Relaxed structures: Nb2O5

Biaxial strain was applied to Nb2O5 in the (001) plane. Positive strain is tensile. The atoms and the rest of the lattice relaxed, so that the only stress is the imposed one.

Nb2O5 (Pmma), -2% biaxial strain in the (001) plane, relaxed in r2SCAN (VASP):
{"group": "Pmma", "cell": {"a": 7.218, "b": 3.761, "c": 6.261}, "sites": [["Nb", "2a", 0, 0, 0], ["Nb", "2e", 0.25, 0, 0.469], ["O", "2b", 0, 0.5, 0], ["O", "2e", 0.25, 0, 0.1228], ["O", "2f", 0.25, 0.5, 0.4204], ["O", "4i", 0.0645, 0, 0.6873]]}

Nb2O5 (Pmma), -2% biaxial strain in the (001) plane, relaxed in PBEsol (VASP):
{"group": "Pmma", "cell": {"a": 7.189, "b": 3.759, "c": 6.234}, "sites": [["Nb", "2a", 0, 0, 0], ["Nb", "2e", 0.25, 0, 0.4661], ["O", "2b", 0, 0.5, 0], ["O", "2e", 0.25, 0, 0.1235], ["O", "2f", 0.25, 0.5, 0.4192], ["O", "4i", 0.0641, 0, 0.6871]]}

Nb2O5 (Pmma), -1% biaxial strain in the (001) plane, relaxed in r2SCAN (VASP):
{"group": "Pmma", "cell": {"a": 7.292, "b": 3.8, "c": 6.22}, "sites": [["Nb", "2a", 0, 0, 0], ["Nb", "2e", 0.25, 0, 0.469], ["O", "2b", 0, 0.5, 0], ["O", "2e", 0.25, 0, 0.123], ["O", "2f", 0.25, 0.5, 0.426], ["O", "4i", 0.0652, 0, 0.6875]]}

Nb2O5 (Pmma), -1% biaxial strain in the (001) plane, relaxed in PBEsol (VASP):
{"group": "Pmma", "cell": {"a": 7.263, "b": 3.797, "c": 6.194}, "sites": [["Nb", "2a", 0, 0, 0], ["Nb", "2e", 0.25, 0, 0.4661], ["O", "2b", 0, 0.5, 0], ["O", "2e", 0.25, 0, 0.1234], ["O", "2f", 0.25, 0.5, 0.425], ["O", "4i", 0.0648, 0, 0.6872]]}

Nb2O5 (Pmma), +1% biaxial strain in the (001) plane, relaxed in r2SCAN (VASP):
{"group": "Pmma", "cell": {"a": 7.439, "b": 3.877, "c": 6.147}, "sites": [["Nb", "2a", 0, 0, 0], ["Nb", "2e", 0.25, 0, 0.4696], ["O", "2b", 0, 0.5, 0], ["O", "2e", 0.25, 0, 0.1238], ["O", "2f", 0.25, 0.5, 0.4365], ["O", "4i", 0.0668, 0, 0.6878]]}

Nb2O5 (Pmma), +1% biaxial strain in the (001) plane, relaxed in PBEsol (VASP):
{"group": "Pmma", "cell": {"a": 7.409, "b": 3.874, "c": 6.122}, "sites": [["Nb", "2a", 0, 0, 0], ["Nb", "2e", 0.25, 0, 0.4668], ["O", "2b", 0, 0.5, 0], ["O", "2e", 0.25, 0, 0.1237], ["O", "2f", 0.25, 0.5, 0.4356], ["O", "4i", 0.0664, 0, 0.6874]]}

Nb2O5 (Pmma), +2% biaxial strain in the (001) plane, relaxed in r2SCAN (VASP):
{"group": "Pmma", "cell": {"a": 7.513, "b": 3.915, "c": 6.113}, "sites": [["Nb", "2a", 0, 0, 0], ["Nb", "2e", 0.25, 0, 0.4701], ["O", "2b", 0, 0.5, 0], ["O", "2e", 0.25, 0, 0.1244], ["O", "2f", 0.25, 0.5, 0.4411], ["O", "4i", 0.0676, 0, 0.688]]}

Nb2O5 (Pmma), +2% biaxial strain in the (001) plane, relaxed in PBEsol (VASP):
{"group": "Pmma", "cell": {"a": 7.483, "b": 3.912, "c": 6.088}, "sites": [["Nb", "2a", 0, 0, 0], ["Nb", "2e", 0.25, 0, 0.4674], ["O", "2b", 0, 0.5, 0], ["O", "2e", 0.25, 0, 0.124], ["O", "2f", 0.25, 0.5, 0.4402], ["O", "4i", 0.0673, 0, 0.6876]]}

Nb2O5 (Pmma), +2% biaxial strain in the (001) plane, other dimensions held, relaxed in r2SCAN (VASP):
{"group": "Pmma", "cell": {"a": 7.513, "b": 3.915, "c": 6.182}, "sites": [["Nb", "2a", 0, 0, 0], ["Nb", "2e", 0.25, 0, 0.4724], ["O", "2b", 0, 0.5, 0], ["O", "2e", 0.25, 0, 0.1249], ["O", "2f", 0.25, 0.5, 0.4412], ["O", "4i", 0.0684, 0, 0.689]]}

Nb2O5 (Pmma), +2% biaxial strain in the (001) plane, other dimensions held, relaxed in PBEsol (VASP):
{"group": "Pmma", "cell": {"a": 7.483, "b": 3.912, "c": 6.157}, "sites": [["Nb", "2a", 0, 0, 0], ["Nb", "2e", 0.25, 0, 0.4696], ["O", "2b", 0, 0.5, 0], ["O", "2e", 0.25, 0, 0.1249], ["O", "2f", 0.25, 0.5, 0.4404], ["O", "4i", 0.0681, 0, 0.6887]]}
